Relaxed structures: CsLiTeCl6

One point defect at a time was put into CsLiTeCl6: Cl vacancy; Cl interstitial; Cs interstitial. The perfect cell has 27 atoms. Its lattice was held, and the atoms relaxed.

CsLiTeCl6 (P312), relaxed in PBEsol:
{"group": "P312", "cell": {"a": 6.615, "c": 7.73}, "sites": [["Cl", "6l", 0.3706, 0.0008, 0.6891], ["Cs", "1a", 0, 0, 0], ["Li", "1d", "1/3", "2/3", 0.5], ["Te", "1f", "2/3", "1/3", 0.5]]}

A neutral Cl vacancy in CsLiTeCl6 (P312), 27-atom cell, spin-polarized, relaxed in r2SCAN:
26
Lattice="6.6548 0 7.885 -3.3274 5.7632 7.885 -3.3274 -5.7632 7.885" pbc="T T T"
Cl -1.352 -2.115 5.371
Cl -1.282 2.074 5.459
Cs -3.271 -5.714 7.85
Cs 0.088 -0.215 7.88
Cl 1.542 -2.374 10.006
Cl 1.299 2.067 10.23
Cl -2.171 -3.584 10.38
Cl 4.318 0.054 10.38
Cl -2.181 3.676 10.384
Cl -2.246 0.087 10.532
Li 0.101 3.606 11.641
Li 3.186 -1.955 11.712
Te 3.356 1.921 11.808
Te -0.124 -3.875 11.875
Li -3.316 -1.862 11.871
Te -3.295 1.977 11.901
Cl 2.324 0.028 13.18
Cl 2.104 3.663 13.238
Cl 1.991 -3.689 13.281
Cl -1.258 -2.155 13.378
Cl -4.072 0.044 13.426
Cl -1.238 2.576 13.456
Cs -0.252 0.181 15.791
Cl 1.222 -2.047 18.298
Cl -2.629 -0.09 18.333
Cl 1.366 1.952 18.306

A neutral Cl vacancy in CsLiTeCl6 (P312), 27-atom cell, spin-polarized, relaxed in PBEsol:
26
Lattice="6.6146 0 7.7303 -3.3073 5.7284 7.7303 -3.3073 -5.7284 7.7303" pbc="T T T"
Cl -1.321 -2.082 5.277
Cl -1.276 2.081 5.395
Cs -3.27 -5.682 7.691
Cs 0.035 -0.21 7.772
Cl 1.572 -2.388 9.735
Cl 1.308 2.074 9.992
Cl -2.121 3.623 10.135
Cl -2.176 -3.558 10.168
Cl 4.287 0.051 10.152
Cl -2.264 0.044 10.319
Li 0.091 3.584 11.402
Li 3.203 -1.947 11.452
Te -0.103 -3.798 11.619
Te 3.333 1.909 11.584
Li -3.314 -1.868 11.671
Te -3.269 1.961 11.667
Cl 2.319 0.006 12.931
Cl 1.998 -3.614 13.034
Cl 2.056 3.622 13.007
Cl -1.279 -2.152 13.16
Cl -4.038 0.056 13.206
Cl -1.225 2.516 13.192
Cs -0.246 0.167 15.502
Cl 1.222 -2.025 17.941
Cl 1.343 1.978 17.915
Cl -2.622 -0.081 17.965

A neutral Cl interstitial in CsLiTeCl6 (P312), 27-atom cell, spin-polarized, relaxed in r2SCAN:
28
Lattice="6.6548 0 7.885 -3.3274 5.7632 7.885 -3.3274 -5.7632 7.885" pbc="T T T"
Cl 2.616 -0.045 5.508
Cl -1.346 2.029 5.45
Cl -1.19 -2.372 5.626
Cs -3.271 -5.46 7.836
Cl -2.704 -1.543 7.878
Cs 0.169 0.116 7.878
Cl -2.665 0.183 10.131
Cl 1.254 2.315 10.248
Cl 1.068 -2.153 10.306
Cl 4.161 0.023 10.287
Cl -2.252 3.771 10.487
Cl -2.188 -3.843 10.6
Li 3.162 -1.843 11.717
Te -3.347 1.928 11.821
Te 3.291 1.949 11.771
Li 0.036 3.881 11.821
Te -0.01 -3.861 11.87
Li -3.358 -2.076 11.925
Cl 2.217 0.053 13.041
Cl -4.189 -0.04 13.187
Cl -1.203 1.955 13.154
Cl 2.108 -3.528 13.261
Cl 2.139 3.642 13.285
Cl -1.243 -2.144 13.354
Cs 0.276 -0.076 15.805
Cl -2.447 0.058 18.241
Cl 1.31 -2.147 18.266
Cl 1.182 2.183 18.339

A neutral Cl interstitial in CsLiTeCl6 (P312), 27-atom cell, spin-polarized, relaxed in PBEsol:
28
Lattice="6.6146 0 7.7303 -3.3073 5.7284 7.7303 -3.3073 -5.7284 7.7303" pbc="T T T"
Cl 2.625 -0.049 5.425
Cl -1.335 2.045 5.378
Cl -1.213 -2.385 5.592
Cs -3.253 -5.488 7.671
Cl -2.59 -1.477 7.724
Cs 0.213 0.141 7.724
Cl -2.687 0.168 9.855
Cl 1.255 2.325 10.023
Cl 1.088 -2.152 10.069
Cl 4.13 0.028 10.07
Cl -2.234 3.759 10.279
Cl -2.187 -3.82 10.369
Li 3.143 -1.827 11.49
Te 3.269 1.943 11.548
Te -0.006 -3.842 11.629
Te -3.338 1.91 11.589
Li 0.013 3.844 11.589
Li -3.334 -2.066 11.687
Cl 2.198 0.042 12.808
Cl -1.184 1.941 12.899
Cl 2.099 -3.507 13.02
Cl -4.143 -0.072 12.952
Cl -1.233 -2.139 13.107
Cl 2.092 3.613 13.055
Cs 0.22 -0.046 15.506
Cl 1.305 -2.13 17.888
Cl -2.455 0.032 17.853
Cl 1.158 2.203 17.956

A neutral Cs interstitial in CsLiTeCl6 (P312), 27-atom cell, spin-polarized, relaxed in r2SCAN:
{"group": "R32", "cell": {"a": 11.526, "c": 23.655}, "sites": [["Cl", "18f", 0.0409, 0.1873, 0.9323], ["Cl", "18f", 0.0613, 0.2133, 0.2486], ["Cl", "18f", 0.0966, 0.8872, 0.6237], ["Cs", "3b", 0, 0, 0.5], ["Cs", "9e", 0, 0.6085, 0.5], ["Li", "3a", 0, 0, 0], ["Li", "6c", 0, 0, 0.3035], ["Te", "9d", 0, 0.3372, 0]]}

A neutral Cs interstitial in CsLiTeCl6 (P312), 27-atom cell, spin-polarized, relaxed in PBEsol:
{"group": "R32", "cell": {"a": 11.457, "c": 23.191}, "sites": [["Cl", "18f", 0.0611, 0.195, 0.9334], ["Cl", "18f", 0.0682, 0.21, 0.2576], ["Cl", "18f", 0.0987, 0.8872, 0.6142], ["Cs", "3b", 0, 0, 0.5], ["Cs", "9e", 0, 0.6269, 0.5], ["Li", "3a", 0, 0, 0], ["Li", "6c", 0, 0, 0.3183], ["Te", "9d", 0, 0.3323, 0]]}
